Computed properties of ScAg4Al (F-43m)

This crystal was derived from ScCu4Al (F-43m) by replacing Cu by Ag.

We optimised the atoms and lattice with plane-wave r2SCAN in our DFT code, keeping the symmetry. For comparison we relaxed it with the hybrid HSE06 (our DFT code), PBEsol (our DFT code) and the machine-learned potential SevenNet-0.

Computing times, on virtual CPUs of a shared AMD EPYC server
Method | k-points | One run
r2SCAN (our DFT code) | 9×9×9 | 37 s on 1 CPU
PBEsol (our DFT code) | 9×9×9 | 26 s on 1 CPU
SCAN (GPAW) | 9×9×9 | not given
OFR2 (VASP) | 9×9×9 | not given
HSE06 (our DFT code) | 7×7×7 | 37 s on 6 CPUs
SevenNet-0 | n/a | under 1 s on 1 CPU
One run is the wall time to compute the 6-atom cell from scratch, at fixed geometry with those k-points, plus any analysis of its bands, orbitals and charges, which differs between methods.

A machine-learned potential finds that this structure, once disturbed, distorts and gains at least 38 meV per atom. HSE06 tends to make a metal's bands too wide and its moments too large, so a GGA is often nearer to measurement. The density of states is a broadened average over interpolated bands, and can be 20% or more from the value at the Fermi level itself.

Property | r2SCAN | HSE06 | PBEsol | SevenNet-0
Formation energy (eV/atom) | −0.052 | −0.061 | −0.091 | −0.097
Volume per atom (Å³) | 18.52 | 18.81 | 18.08 | 19.16
Bulk modulus (GPa) | n/a | 93 | 108 | 101
Density of states at E_F (states/eV per atom) | 0.24 | 0.16 | 0.23 | n/a
Shear modulus (GPa) | n/a | 40 | 43 | 22
Debye temperature from elasticity (K) | n/a | 292 | 301 | 220

It has no band gap in r2SCAN, and the states at the Fermi level are mainly Sc d and Al p. It has none in HSE06 either. With 13×13×13 k-points in place of 9×9×9, r2SCAN gives a density of states at E_F of 0.28 states/eV per atom.

At 0 K, r2SCAN finds it unstable, with imaginary vibration at the zone centre (down to 47i cm⁻¹).

The crystal is cubic (F-43m). Its primitive cell in JSON:
{"lattice_angstrom": [[0.0, 3.8157, 3.8157], [3.8157, 0.0, 3.8157], [3.8157, 3.8157, 0.0]], "species": ["Al", "Sc", "Ag", "Ag", "Ag", "Ag"], "fractional": [[0.75, 0.75, 0.75], [0.0, 0.0, 0.0], [0.375, 0.8751, 0.375], [0.375, 0.375, 0.8751], [0.375, 0.375, 0.375], [0.8751, 0.375, 0.375]]}